Relaxed structures: Li6SiWS8

In Li6SiWS8, every S atom was replaced by O, Se or Te. Each began in the structure of Li6SiWS8, and the atoms and the lattice relaxed within its symmetry.

Li6SiWSe8 (P-42m), held on the lattice of Li6SiWS8, relaxed in PBE:
{"group": "P-42m", "cell": {"a": 6.056, "c": 11.93}, "sites": [["Li", "2e", 0, 0.5, 0], ["Li", "2f", 0, 0.5, 0.5], ["Li", "2g", 0, 0, 0.2653], ["Se", "4n", 0.221, 0.221, 0.6111], ["Se", "4n", 0.2236, 0.2236, 0.1147], ["Si", "1c", 0, 0, 0.5], ["W", "1a", 0, 0, 0]]}
